Crystal record: PdNiGe2 (P4mm)

The starting structure is that of NiSi (Pmmn), with half of the Ni replaced by Pd and Si replaced by Ge in one ordered arrangement.

Method
Quantum ESPRESSO relaxed the cell in PBEsol, with GBRV 1.5 ultrasoft PBEsol pseudopotentials, cutoffs of 45 Ry for the orbitals and 360 Ry for the density, and Gaussian smearing of 0.1 eV. A copy was also relaxed with the machine-learned potential MACE-MPA-0.

Computing times, on virtual CPUs of a shared server
Method | k-points | One run
PBEsol (Quantum ESPRESSO) | 12×12×8 | 1.8 min on 2 CPUs
r2SCAN (VASP) | 12×12×8 | not given
MACE-MPA-0 | n/a | under 1 s on 1 CPU
One run is the wall time to compute the 4-atom cell from scratch, at fixed geometry with those k-points, plus any analysis of its bands, orbitals and charges, which differs between methods.

The density of states is a broadened average over interpolated bands, and can be 20% or more from the value at the Fermi level itself. The properties listed below are for a state with no moment on Ni. The Fermi velocity is from interpolated bands, which at times puts it 10 to 20% too low.

Properties
Property | PBEsol | MACE-MPA-0
Formation energy (eV/atom) | −0.325 | −0.252
Volume per atom (Å³) | 14.10 | 14.76
Bulk modulus (GPa) | n/a | 107
Density of states at E_F (states/eV per atom) | 0.29 | n/a
Mean Fermi velocity (10⁵ m/s) | 6.6 | n/a

It has no band gap in PBEsol.

Stability
At 0 K, MACE-MPA-0 finds it unstable, with imaginary vibration in a supercell of 32 atoms (down to 40i cm⁻¹).

Structure
The crystal is tetragonal (P4mm). Its primitive cell in JSON:
{"lattice_angstrom": [[3.3459, 0.0, 0.0], [0.0, 3.3459, 0.0], [0.0, 0.0, 5.0371]], "species": ["Ni", "Ge", "Ge", "Pd"], "fractional": [[0.0, 0.0, 0.6672], [0.0, 0.0, 0.1566], [0.5, 0.5, 0.8301], [0.5, 0.5, 0.3462]]}